Crystal record: Ta3Nb3Sn2 (R32)

This crystal was modelled from Ta3Nb3Ge2 (R32; itself made from Nb3Ge by substitution) by replacing Ge by Sn.

The geometry is from PBEsol (VASP, 500 eV cutoff) under symmetry constraints. Single-point runs followed with LAK (VASP). Values from the machine-learned potential MACE-MPA-0 follow a separate relaxation.

Computing times, on virtual CPUs of a shared server
Method | k-points | One run
PBEsol (VASP) | 8×8×8 | 3.3 min on 2 CPUs
LAK (VASP) | 8×8×8 | 5.9 min on 2 CPUs
MACE-MPA-0 | n/a | under 1 s on 1 CPU
One run is the wall time to compute the 8-atom cell from scratch, at fixed geometry with those k-points, plus any analysis of its bands, orbitals and charges, which differs between methods.

The density of states is a broadened average over interpolated bands, and can be 20% or more from the value at the Fermi level itself.

Trigonal, R32 (No. 155, hexagonal axes), with a = 7.436 Å, c = 9.117 Å
Sn 6c (0, 0, 0.248)
Nb 9d (0, 0.2514, 0)
Ta 9e (0, 0.7519, 1/2)

At 0 K, MACE-MPA-0 finds no imaginary vibration in a supercell of 64 atoms.

Method | Formation energy (eV/atom) | Volume per atom (Å³) | Bulk modulus (GPa) | Density of states at E_F (states/eV per atom)
PBEsol | −0.152 | 18.19 | n/a | 1.28
MACE-MPA-0 | −0.133 | 18.70 | 155 | n/a
LAK | n/a | n/a | n/a | 1.10

It has no band gap in PBEsol, and the states at the Fermi level are mainly Nb d and Ta d.